Relaxed structures: VMnIr2

In VMnIr2, one Ir atom in 16 was replaced by Ni, Ru or Rh. All runs used one cell of 32 atoms, in which the atoms and the lattice relaxed.

Ni substituting for Ir in VMnIr2 (P4/mmm), 1 in 16, spin-polarized, relaxed in r2SCAN (doubtful):
{"group": "Immm", "cell": {"a": 7.703, "b": 7.717, "c": 14.527}, "sites": [["Ir", "2a", 0, 0, 0], ["Ir", "2b", 0, 0.5, 0.5], ["Ir", "2c", 0, 0, 0.5], ["Ir", "4i", 0, 0, 0.2483], ["Ir", "4j", 0, 0.5, 0.2484], ["Ir", "8k", 0.25, 0.25, 0.25], ["Ir", "8n", 0.2458, 0.2534, 0], ["Mn", "8m", 0.2489, 0.5, 0.3749], ["Mn", "8m", 0.2498, 0.5, 0.1244], ["Ni", "2d", 0, 0.5, 0], ["V", "8l", 0, 0.2497, 0.3749], ["V", "8l", 0, 0.2515, 0.1239]]}

Ni substituting for Ir in VMnIr2 (P4/mmm), 1 in 16, spin-polarized, relaxed in PBEsol (doubtful):
{"group": "Immm", "cell": {"a": 7.519, "b": 7.536, "c": 14.582}, "sites": [["Ir", "2a", 0, 0, 0], ["Ir", "2b", 0, 0.5, 0.5], ["Ir", "2c", 0, 0, 0.5], ["Ir", "4i", 0, 0, 0.2502], ["Ir", "4j", 0, 0.5, 0.2491], ["Ir", "8k", 0.25, 0.25, 0.25], ["Ir", "8n", 0.246, 0.2539, 0], ["Mn", "8m", 0.2483, 0.5, 0.1241], ["Mn", "8m", 0.2496, 0, 0.125], ["Ni", "2d", 0, 0.5, 0], ["V", "8l", 0, 0.2504, 0.3752], ["V", "8l", 0, 0.2509, 0.1243]]}

Ru substituting for Ir in VMnIr2 (P4/mmm), 1 in 16, spin-polarized, relaxed in r2SCAN (doubtful):
{"group": "Immm", "cell": {"a": 7.732, "b": 7.752, "c": 14.486}, "sites": [["Ir", "2b", 0, 0.5, 0.5], ["Ir", "2c", 0, 0, 0.5], ["Ir", "2d", 0, 0.5, 0], ["Ir", "4i", 0, 0, 0.248], ["Ir", "4j", 0, 0.5, 0.2524], ["Ir", "8k", 0.25, 0.25, 0.25], ["Ir", "8n", 0.2498, 0.2496, 0], ["Mn", "8l", 0, 0.2478, 0.3749], ["Mn", "8l", 0, 0.2528, 0.1251], ["Ru", "2a", 0, 0, 0], ["V", "8m", 0.2475, 0, 0.1238], ["V", "8m", 0.2493, 0.5, 0.1255]]}

Ru substituting for Ir in VMnIr2 (P4/mmm), 1 in 16, spin-polarized, relaxed in PBEsol (doubtful):
{"group": "Immm", "cell": {"a": 7.558, "b": 7.569, "c": 14.556}, "sites": [["Ir", "2b", 0, 0.5, 0.5], ["Ir", "2c", 0, 0, 0.5], ["Ir", "2d", 0, 0.5, 0], ["Ir", "4i", 0, 0, 0.2493], ["Ir", "4j", 0, 0.5, 0.2511], ["Ir", "8k", 0.25, 0.25, 0.25], ["Ir", "8n", 0.2496, 0.2499, 0], ["Mn", "8l", 0, 0.249, 0.375], ["Mn", "8l", 0, 0.2512, 0.1251], ["Ru", "2a", 0, 0, 0], ["V", "8m", 0.2473, 0, 0.124], ["V", "8m", 0.2491, 0.5, 0.1254]]}

Rh substituting for Ir in VMnIr2 (P4/mmm), 1 in 16, spin-polarized, relaxed in r2SCAN (doubtful):
{"group": "Immm", "cell": {"a": 7.733, "b": 7.74, "c": 14.525}, "sites": [["Ir", "2b", 0, 0.5, 0.5], ["Ir", "2c", 0, 0, 0.5], ["Ir", "2d", 0, 0.5, 0], ["Ir", "4i", 0, 0, 0.2487], ["Ir", "4j", 0, 0.5, 0.2495], ["Ir", "8k", 0.25, 0.25, 0.25], ["Ir", "8n", 0.2498, 0.25, 0], ["Mn", "8m", 0.2492, 0.5, 0.3752], ["Mn", "8m", 0.2494, 0, 0.3748], ["Rh", "2a", 0, 0, 0], ["V", "8l", 0, 0.249, 0.3749], ["V", "8l", 0, 0.2513, 0.1248]]}

Rh substituting for Ir in VMnIr2 (P4/mmm), 1 in 16, spin-polarized, relaxed in PBEsol (doubtful):
{"group": "Immm", "cell": {"a": 7.559, "b": 7.562, "c": 14.567}, "sites": [["Ir", "2b", 0, 0.5, 0.5], ["Ir", "2c", 0, 0, 0.5], ["Ir", "2d", 0, 0.5, 0], ["Ir", "4i", 0, 0, 0.2489], ["Ir", "4j", 0, 0.5, 0.2498], ["Ir", "8k", 0.25, 0.25, 0.25], ["Ir", "8n", 0.2497, 0.2497, 0], ["Mn", "8m", 0.2492, 0.5, 0.3752], ["Mn", "8m", 0.2496, 0, 0.3749], ["Rh", "2a", 0, 0, 0], ["V", "8l", 0, 0.2491, 0.375], ["V", "8l", 0, 0.251, 0.1248]]}
